Crystal record: SrMgFeF6 (P-31c)

The starting structure is that of LiCaCoF6 (P-31c), with Co replaced by Fe, Li replaced by Mg, and Ca replaced by Sr.

Method
VASP relaxed the atoms and the lattice in PBE+U, with PBE PAW potentials (F, Mg, Fe_pv, Sr_sv), a 520 eV cutoff, Gaussian smearing of 0.05 eV, U = 5.3 eV on Fe d and 5×5×2 k-points along the computed cell's own vectors. r2SCAN was run once at that geometry, with no U, from the same starting spins. The spins are collinear and spin–orbit coupling is left out, so no moment has an orbital part. An atom's moment is the part within a sphere round it, so the atoms' moments needn't add up to the cell's. In a test, such moments on V to Ni lay typically 0.2 to 0.4 μB from measured ordered moments. In a test, a search of spin orders like the one below ended with antiparallel spins for three in four known antiferromagnets, and with parallel ones for seven in eight ferromagnets.

Computing times, on virtual CPUs of a shared Intel Xeon server
Method | k-points | Work | Runs | Total CPU time
PBE+U (VASP) | 5×5×2 | 1 cell of 18 atoms, relaxed | 4 | 28 min
r2SCAN (VASP) | 5×5×2 | 1 cell of 18 atoms, fixed geometry | 1 | 34 min
A total includes any relaxation, mostly from another method's geometry, and further runs for band edges, spin states, other properties or references, whose cells and meshes can differ.

The PBE+U formation energy is against the pure elements, each relaxed by the same method but with no U on Fe. It includes the fitted corrections of Wang et al. (2021) that the Materials Project uses: −0.462 eV for each F and −2.256 eV for each Fe. In a test on known compounds, such values lay typically 0.05 eV per atom from measured enthalpies, and over 0.18 in one case of ten. It doesn't show whether the crystal is stable against other compounds.

Structure
The crystal is trigonal, P-31c (No. 163), with a = 5.434 Å, c = 10.379 Å. These and the sites are of the conventional cell, and the computed one has 18 atoms.

Element | Site | Position | Spin moment in PBE+U (μB) | Spin moment in r2SCAN (μB)
F | 12i | 0.0131, 0.3679, 0.1444 | 0.02 | 0.03
Mg | 2c | 1/3, 2/3, 1/4 | 0.00 | 0.00
Fe | 2d | 2/3, 1/3, 1/4 | 3.78 | 3.70
Sr | 2b | 0, 0, 0 | 0.00 | 0.00

Results
Property | Method and value
Net spin moment of the 18-atom cell | PBE+U gives 8.00 μB, r2SCAN gives 8.00 μB
Formation energy | PBE+U gives −3.555 eV/atom
Volume | PBE+U gives 14.74 Å³ per atom

In PBE+U the state given has parallel spins, and a gap at the computed k-points. Its spins started with sizes of 5 μB on Fe. The crystal was first relaxed from a start with parallel spins, and one other pattern of signs was then tried at that geometry. The first state is the one given. The other had antiparallel spins that cancel, and lay within 1 meV per atom of Fe of it, above or below. So small a difference leaves the true order open. The relaxation kept the symmetry of the atoms and their starting spins. Any distortions of under 0.02 Å were then averaged out.